CaHg2ZnS4 (P3m1)

CaHg2ZnS4 was modelled from MgHg2ZnS4 (P3m1; itself made from ZnS by substitution) by replacing Mg by Ca.

How was it computed?
Our DFT code relaxed the cell in r2SCAN, with our DFT code's soft PAW datasets, plane waves to 500 eV, Gaussian smearing of 0.02 eV. That geometry also served for the hybrid HSE06 (VASP).

Computing times, on virtual CPUs of a shared AMD EPYC server
Method | k-points | One run
r2SCAN (our DFT code) | 8×8×2 | 40 s on 1 CPU
mBJ (VASP) | 8×8×2 | not given
MS-PBEl (VASP) | 8×8×2 | not given
CAM-B3LYP (VASP) | 4×4×1 | not given
HSE06 (VASP) | 4×4×1 | not given
One run is the wall time to compute the 8-atom cell from scratch, at fixed geometry with those k-points, plus any analysis of its bands, orbitals and charges, which differs between methods.

Spin-orbit coupling is left out of the properties listed below, though the crystal holds Hg. The formation energy's elemental references include the S8 molecule. For the thermal conductivity, force constants were fitted to randomly displaced supercells, with k-meshes of their own, for the phonons' Boltzmann equation with three-phonon, four-phonon and isotope scattering. The crystal is perfect, ordered and at its 0 K volume, and conduction and scattering by electrons are left out. With r2SCAN or PBEsol, half of about 90 measured crystals came within a fifth and nine in ten within a factor of 2, not counting the softest and most anharmonic, for which no value is given. Heat that tunnels between modes is added, by Wigner's formula. Where vibrations are sensitive to thermal motion, as here, PBEsol has typically come out a sixth too low. A random alloy can conduct several times less than an ordered one, and tens of times less if its masses differ widely. A learned potential lacks long-range dipole forces, and is typically 10 to 25% from DFT.

What does the calculation predict?
Band gap (eV): r2SCAN gives 0.78, HSE06 gives 1.38
Formation energy (eV/atom): r2SCAN gives −0.840
Volume per atom (Å³): r2SCAN gives 25.52
Mean lattice thermal conductivity at 300 K (W/(m K)): r2SCAN gives 0.97

In r2SCAN the gap is nearly direct; the valence edge is mainly S p; the conduction edge is mainly Hg s and S s. CAM-B3LYP typically makes a semiconductor's gap 2.5 eV too wide. The hybrid CAM-B3LYP in the program VASP disagrees on the band gap, giving 3.93 eV. Local-orbital LDA in the program GPAW disagrees on the band gap, giving 0.25 eV.

What is known of its stability?
At 0 K, r2SCAN finds no imaginary vibration at the zone centre, though the machine-learned potential PET-OMAD-S finds a vibration that is very soft or unstable.

Where are the atoms?
The crystal is trigonal (P3m1). Its primitive cell in fractional coordinates:
a, b, c = 4.145, 4.145, 13.722 Å; α, β, γ = 90°, 90°, 120°
Ca 0.6667 0.3333 0.7593
S 0.3333 0.6667 0.1775
S 0.6667 0.3333 0.4288
S 0.3333 0.6667 0.6801
S 0.6667 0.3333 0.9598
Zn 0.3333 0.6667 0.0077
Hg 0.6667 0.3333 0.2425
Hg 0.3333 0.6667 0.4943